Ti4SiAl3 (Cmmm)

Ti4SiAl3 was built from Ti4GaAl3 (Cmmm; itself made from TiAl by substitution) by replacing Ga by Si.

How was it computed?
We optimised the atoms and lattice with plane-wave r2SCAN in VASP, keeping the symmetry. For comparison we relaxed it with PBEsol (VASP) and the machine-learned potential PET-OMAD-S.

Computing times, on virtual CPUs of a shared server
Method | k-points | One run
r2SCAN (VASP) | 7×7×9 | 4.3 min on 2 CPUs
PBEsol (VASP) | 7×7×9 | 2 min on 1 CPU
PET-OMAD-S | n/a | under 1 s on 1 CPU
One run is the wall time to compute the 8-atom cell from scratch, at fixed geometry with those k-points, plus any analysis of its bands, orbitals and charges, which differs between methods.

The density of states is a broadened average over interpolated bands, and can be 20% or more from the value at the Fermi level itself.

What does the calculation predict?
Property | Method and value
Formation energy (eV/atom) | r2SCAN gives −0.492, PBEsol gives −0.482, PET-OMAD-S gives −0.478
Volume per atom (Å³) | r2SCAN gives 15.52, PBEsol gives 15.23, PET-OMAD-S gives 15.26
Bulk modulus (GPa) | PET-OMAD-S gives 117
Density of states at E_F (states/eV per atom) | r2SCAN gives 0.68, PBEsol gives 0.75

It has no band gap in r2SCAN, and the states at the Fermi level are mainly Ti d.

What is known of its stability?
At 0 K, PET-OMAD-S finds no imaginary vibration in a supercell of 64 atoms.

Where are the atoms?
Orthorhombic, Cmmm (No. 65), with a = 5.579 Å, b = 11.145 Å, c = 3.994 Å
Al 4i (0, 0.2501, 0), 2b (0, 1/2, 0)
Ti 8q (0.248, 0.1236, 1/2)
Si 2a (0, 0, 0)